Relaxed structures from a DFT study of Nb on Si's site in Si3N4 (P63/m)

They can include metastable forms and reference structures, such as a clean host or a free molecule. Learned potentials proposed many of the starting structures, and made any amorphous part.

A periodic cell (N48NbSi35, charge -2, net moment 1 μB), relaxed in DD-RSH-CAM:
84
Lattice="3.8028 -6.5866 5.8122 -7.6055 0 5.8122 -3.8028 -6.5866 -5.8122" pbc="T T T"
N -2.783 -8.752 -2.168
N -6.306 -6.411 -2.17
N -2.342 -4.553 -2.142
Si -3.965 -3.969 -2.063
N -1.032 -11.166 -1.064
Si -3.585 -9.285 -0.721
N -5.153 -8.53 -0.711
N -9.016 -6.797 -0.73
N -1.469 -6.749 -0.736
Si -6.229 -5.445 -0.749
Si -1.55 -5.028 -0.713
N -1.379 -1.99 -0.727
N -4.79 -4.472 -0.629
Nb -0.597 -10.377 0.735
N -7.59 -8.767 0.714
N -2.697 -8.828 0.731
N 0.029 -8.477 0.743
Si -6.004 -8.085 0.732
Si -8.98 -7.721 0.734
Si -1.393 -7.637 0.74
N -6.213 -6.374 0.743
N -3.817 -2.244 0.746
Si -2.227 -1.571 0.733
N -2.383 -4.587 0.756
Si -4 -3.95 0.776
Si -2.394 -11.978 2.094
Si -5.373 -11.665 2.174
N -3.817 -10.976 2.173
Si -3.581 -9.286 2.185
N -5.151 -8.526 2.18
N -9 -6.793 2.201
N -1.494 -6.757 2.22
Si -6.231 -5.428 2.193
Si 1.423 -5.415 2.221
Si -9.208 -5.05 2.164
Si -1.564 -5.038 2.212
N -7.591 -4.384 2.209
N -4.802 -4.446 2.212
N 0.028 -4.379 2.195
Si -7.398 -2.673 2.192
Si 0.219 -2.666 2.192
N -1.376 -1.99 2.195
N -0.979 -11.236 2.519
Si -7.762 -10.518 3.538
N -6.17 -11.181 3.607
N -7.589 -8.78 3.631
N -2.784 -8.774 3.638
Si -6.001 -8.097 3.646
Si 1.567 -8.101 3.632
Si -1.378 -7.759 3.638
Si -8.979 -7.739 3.647
N 1.311 -6.411 3.625
Si -3.993 -3.906 3.631
N -6.575 -2.171 3.64
N -3.796 -2.206 3.625
Si -2.216 -1.497 3.642
Si -5.164 -1.15 3.637
N -0.014 -8.82 3.659
N -6.192 -6.371 3.654
N -2.414 -4.597 3.65
Si -5.402 -11.643 5.115
N -3.79 -10.975 5.083
Si -3.59 -9.273 5.093
N -5.152 -8.523 5.093
N -1.431 -6.812 5.094
Si -6.183 -5.403 5.1
Si -1.588 -5.082 5.091
N -7.563 -4.374 5.118
N -4.795 -4.383 5.062
N -0.032 -4.391 5.08
Si -7.388 -2.656 5.092
Si 1.393 -5.393 5.166
N -6.194 -11.233 6.544
N -2.783 -8.774 6.548
Si -5.972 -8.026 6.55
Si -1.375 -7.762 6.544
N 1.342 -6.478 6.536
N -6.079 -6.302 6.547
N -2.42 -4.625 6.533
Si -3.988 -3.898 6.503
N -6.586 -2.153 6.549
N -4.794 -4.38 7.917
N -5.159 -8.528 8.001
N -1.423 -6.808 7.986

A periodic cell (N48NbSi35, charge -3), relaxed in DD-RSH-CAM:
84
Lattice="3.8028 -6.5866 5.8122 -7.6055 0 5.8122 -3.8028 -6.5866 -5.8122" pbc="T T T"
N -2.817 -8.72 -2.215
N -6.336 -6.428 -2.154
N -2.27 -4.512 -2.124
Si -3.928 -4.071 -2.087
N -1.118 -11.028 -0.923
Si -3.631 -9.255 -0.775
N -1.441 -6.722 -0.759
N -5.209 -8.556 -0.737
N -9.034 -6.784 -0.735
Si -6.257 -5.455 -0.735
Si -1.515 -5.017 -0.705
N -4.79 -4.49 -0.652
N -1.379 -1.982 -0.747
N -2.725 -8.734 0.568
N -7.619 -8.768 0.688
N 0.042 -8.48 0.69
Si -8.983 -7.714 0.723
Si -1.386 -7.637 0.703
N -6.232 -6.377 0.73
N -3.819 -2.227 0.712
Si -2.23 -1.543 0.705
Si -5.994 -8.111 0.775
N -2.381 -4.584 0.752
Si -3.999 -3.943 0.756
Nb -0.702 -10.317 0.962
Si -2.356 -12.024 2.141
Si -2.888 -9.634 2.083
Si -5.397 -11.643 2.207
N -3.814 -11.068 2.238
N -5.204 -8.553 2.163
N -9.004 -6.778 2.184
N -1.454 -6.765 2.202
Si -6.223 -5.445 2.184
Si 1.414 -5.409 2.193
Si -1.57 -5.051 2.21
Si -9.195 -5.035 2.159
N -7.571 -4.381 2.204
N -4.799 -4.44 2.195
N 0.018 -4.373 2.193
Si -7.39 -2.675 2.167
Si 0.196 -2.647 2.164
N -1.405 -1.98 2.172
N -0.717 -11.629 2.518
N -6.24 -11.205 3.643
Si -7.811 -10.482 3.615
N 0.005 -8.887 3.591
N -7.617 -8.761 3.64
N -2.75 -8.801 3.649
Si -5.984 -8.112 3.567
Si 1.574 -8.138 3.598
Si -1.365 -7.804 3.608
Si -8.99 -7.724 3.63
N -6.195 -6.362 3.65
N 1.339 -6.416 3.609
N -2.423 -4.609 3.647
Si -4.002 -3.911 3.628
N -6.585 -2.167 3.626
N -3.822 -2.21 3.602
Si -2.244 -1.511 3.638
Si -5.18 -1.138 3.627
Si -3.61 -9.264 5.046
Si -5.425 -11.621 5.134
N -3.803 -10.971 5.082
N -5.158 -8.51 5.06
N -1.404 -6.821 5.067
Si -6.175 -5.408 5.085
Si 1.35 -5.42 5.089
Si -1.601 -5.091 5.098
N -7.538 -4.36 5.134
N -4.788 -4.389 5.071
N -0.045 -4.387 5.078
Si -7.386 -2.647 5.079
N -2.79 -8.774 6.522
Si -5.961 -8.036 6.51
Si -1.393 -7.757 6.529
N 1.376 -6.439 6.501
N -6.083 -6.304 6.538
N -2.436 -4.643 6.542
Si -3.995 -3.89 6.528
N -6.602 -2.137 6.533
N -6.181 -11.164 6.561
N -5.146 -8.519 7.974
N -1.45 -6.806 7.976
N -4.805 -4.378 7.96

A periodic cell (N48NbSi35, charge -4, net moment 1 μB), relaxed in DD-RSH-CAM:
84
Lattice="3.8028 -6.5866 5.8122 -7.6055 0 5.8122 -3.8028 -6.5866 -5.8122" pbc="T T T"
N -2.784 -8.697 -2.177
N -6.226 -6.383 -2.157
Si -3.999 -3.926 -2.131
N -2.413 -4.602 -1.973
N -1.173 -10.936 -0.931
N -8.854 -6.709 -0.827
Si -3.574 -9.239 -0.719
N -5.174 -8.523 -0.71
N -1.361 -6.811 -0.664
Si -6.235 -5.391 -0.721
N -1.346 -1.93 -0.721
Si -1.558 -5.098 -0.627
N -4.808 -4.397 -0.647
Nb 0.236 -11.144 0.745
N -7.664 -8.672 0.711
N -2.778 -8.737 0.732
Si -6.081 -8.061 0.734
Si -9.305 -7.401 0.743
N -6.179 -6.325 0.742
N -3.759 -2.19 0.731
Si -2.177 -1.46 0.731
N 0.095 -8.753 0.768
Si -1.281 -7.823 0.75
N -10.715 -6.283 0.764
N -2.402 -4.626 0.807
Si -3.982 -3.912 0.76
N -3.846 -10.958 2.135
Si -2.443 -11.97 2.219
Si -3.587 -9.25 2.171
N -5.171 -8.51 2.172
N -1.383 -6.805 2.193
Si -6.249 -5.398 2.197
Si 1.421 -5.395 2.18
Si -1.562 -5.092 2.218
N -4.814 -4.391 2.195
N 0.009 -4.381 2.217
Si 0.231 -2.659 2.188
Si -7.362 -2.633 2.2
N -1.359 -1.943 2.187
N -8.824 -6.707 2.308
Si -9.26 -4.963 2.273
N -7.578 -4.324 2.254
N -1.174 -10.931 2.411
N -6.244 -11.193 3.457
Si -7.811 -10.485 3.613
N -7.565 -8.77 3.648
N -2.793 -8.706 3.628
Si -5.995 -8.082 3.64
Si 1.598 -8.092 3.63
Si -1.352 -7.751 3.629
N 1.361 -6.385 3.609
N -2.437 -4.634 3.631
Si -4.005 -3.894 3.626
N -3.77 -2.197 3.592
Si -2.197 -1.495 3.647
Si -5.123 -1.114 3.634
N 0.022 -8.781 3.686
Si -8.924 -7.715 3.659
N -6.148 -6.349 3.651
N -6.548 -2.134 3.655
Si -5.463 -11.547 5.011
N -3.78 -10.919 5.024
Si 1.359 -5.386 5.049
Si -3.576 -9.229 5.082
N -5.125 -8.48 5.09
N -1.397 -6.788 5.079
Si -6.189 -5.4 5.097
Si -1.613 -5.058 5.076
N -7.585 -4.384 5.127
N -4.819 -4.353 5.062
N -0.048 -4.366 5.077
Si -7.371 -2.664 5.103
N -2.754 -8.742 6.54
Si -6.007 -8.081 6.549
Si -1.341 -7.743 6.526
N -6.127 -6.329 6.541
N 1.36 -6.335 6.539
N -2.474 -4.595 6.473
Si -4.045 -3.774 6.516
N -6.547 -2.261 6.551
Si -1.614 -5.061 7.899
N -4.824 -4.35 7.938
N -5.115 -8.477 8.009
N -1.383 -6.791 7.95

A periodic cell (N48NbSi35, charge -5), relaxed in HSE06:
84
Lattice="3.8028 -6.5866 5.8122 -7.6055 0 5.8122 -3.8028 -6.5866 -5.8122" pbc="T T T"
N -3.398 -6.19 -4.949
N -2.767 -8.702 -2.19
N -6.259 -6.393 -2.169
N -2.358 -4.599 -1.917
N -1.226 -10.872 -0.909
N -8.989 -6.696 -0.772
Si -3.54 -9.258 -0.727
N -5.113 -8.501 -0.731
N -1.339 -6.822 -0.673
Si -6.213 -5.384 -0.741
N -4.769 -4.423 -0.718
N -1.332 -1.932 -0.72
Si -1.524 -5.114 -0.591
N -7.513 -8.779 0.701
N -2.751 -8.747 0.727
Si -6.027 -8.082 0.729
Si -1.274 -7.818 0.747
N -6.164 -6.332 0.725
Si -3.979 -3.941 0.711
N -3.746 -2.217 0.722
Si -2.175 -1.471 0.731
Nb 0.27 -10.951 0.818
N 0.131 -8.712 0.767
Si -9.651 -7.192 0.77
N -2.391 -4.642 0.822
N -3.901 -10.974 2.109
Si -2.502 -11.982 2.198
Si -3.548 -9.283 2.174
N -5.105 -8.486 2.181
N -1.365 -6.813 2.197
Si -6.244 -5.404 2.177
Si -1.556 -5.101 2.23
N -4.806 -4.395 2.175
N 0.019 -4.389 2.221
Si 0.234 -2.668 2.193
Si -7.335 -2.644 2.205
N -1.36 -1.96 2.189
N -8.909 -6.686 2.275
Si -9.29 -4.903 2.297
N -7.57 -4.327 2.266
N -1.344 -10.841 2.391
N -6.261 -11.191 3.442
Si -0.129 -10.554 3.506
Si -7.817 -10.479 3.646
N -7.551 -8.754 3.644
N -2.775 -8.706 3.634
Si -5.97 -8.086 3.627
Si 1.615 -8.098 3.629
Si -1.321 -7.783 3.628
Si -8.919 -7.709 3.625
N -6.157 -6.353 3.639
N 1.383 -6.387 3.618
N -2.439 -4.648 3.634
Si -4.005 -3.893 3.619
N -3.766 -2.193 3.607
N 0.054 -8.799 3.654
N -6.534 -2.158 3.669
Si -2.186 -1.5 3.652
Si -5.127 -1.117 3.685
Si -5.508 -11.494 5.021
N -3.782 -10.924 5.015
Si -3.551 -9.239 5.078
N -5.099 -8.471 5.088
N -1.367 -6.819 5.074
Si -6.166 -5.405 5.09
Si 1.36 -5.384 5.064
Si -1.613 -5.098 5.076
N -4.81 -4.362 5.054
N -0.061 -4.379 5.076
Si -7.364 -2.676 5.109
N -7.557 -4.392 5.164
N -2.734 -8.755 6.543
Si -5.959 -8.056 6.549
Si -1.316 -7.761 6.536
N 1.3 -6.361 6.531
N -6.096 -6.319 6.544
N -2.503 -4.735 6.466
Si -4 -3.807 6.519
N -6.563 -2.217 6.557
Si -1.644 -5.104 7.897
N -4.819 -4.345 7.948
N -5.079 -8.464 8.008
N -1.379 -6.825 7.98
Si -6.163 -5.391 8.005

A periodic cell (N48NbSi35, charge -5), relaxed in DD-RSH-CAM:
84
Lattice="3.8028 -6.5866 5.8122 -7.6055 0 5.8122 -3.8028 -6.5866 -5.8122" pbc="T T T"
N -3.397 -6.179 -4.957
N -2.77 -8.705 -2.192
N -6.26 -6.393 -2.162
N -2.362 -4.604 -1.923
N -1.222 -10.883 -0.93
N -8.996 -6.7 -0.779
Si -3.544 -9.257 -0.73
N -5.113 -8.497 -0.729
N -1.346 -6.822 -0.674
Si -6.214 -5.382 -0.738
N -4.77 -4.42 -0.701
N -1.342 -1.932 -0.723
Si -1.527 -5.114 -0.598
N -7.497 -8.796 0.701
N -2.755 -8.75 0.729
Si -6.026 -8.078 0.731
Si -1.277 -7.816 0.744
N -6.168 -6.327 0.731
Si -3.973 -3.94 0.721
N -3.749 -2.217 0.726
Si -2.18 -1.467 0.73
Nb 0.282 -10.945 0.795
N 0.128 -8.699 0.767
Si -9.656 -7.188 0.765
N -2.386 -4.645 0.822
N -3.885 -10.975 2.114
Si -2.483 -11.979 2.203
Si -3.553 -9.281 2.176
N -5.106 -8.48 2.183
N -1.373 -6.815 2.196
Si -6.243 -5.398 2.183
Si -1.551 -5.102 2.23
N -4.799 -4.397 2.181
N 0.02 -4.382 2.219
Si 0.226 -2.659 2.19
Si -7.346 -2.644 2.204
N -1.369 -1.957 2.191
N -8.915 -6.693 2.273
Si -9.292 -4.911 2.291
N -7.571 -4.327 2.27
N -1.308 -10.868 2.408
N -6.248 -11.192 3.435
Si -0.134 -10.55 3.537
Si -7.807 -10.483 3.64
N -7.553 -8.756 3.641
N -2.778 -8.714 3.636
Si -5.977 -8.079 3.626
Si 1.606 -8.093 3.628
Si -1.329 -7.784 3.627
Si -8.923 -7.711 3.624
N 1.376 -6.385 3.612
N -6.159 -6.346 3.644
N -2.43 -4.649 3.635
Si -3.997 -3.896 3.624
N -3.769 -2.196 3.611
N 0.047 -8.798 3.655
N -6.543 -2.158 3.667
Si -2.192 -1.498 3.656
Si -5.133 -1.123 3.683
Si -5.508 -11.5 5.018
N -3.782 -10.925 5.011
Si -3.562 -9.241 5.08
N -5.106 -8.466 5.086
N -1.369 -6.826 5.074
Si -6.168 -5.396 5.094
Si 1.365 -5.384 5.06
Si -1.603 -5.104 5.074
N -4.8 -4.367 5.056
N -0.056 -4.38 5.075
Si -7.371 -2.669 5.11
N -7.561 -4.386 5.159
N -2.741 -8.757 6.543
Si -5.965 -8.047 6.549
Si -1.322 -7.766 6.537
N 1.308 -6.357 6.532
N -6.097 -6.311 6.544
N -2.486 -4.741 6.464
Si -3.985 -3.821 6.52
N -6.576 -2.204 6.555
Si -1.629 -5.107 7.895
N -4.808 -4.35 7.944
N -5.087 -8.46 8.009
N -1.377 -6.829 7.979
Si -6.162 -5.383 8.003
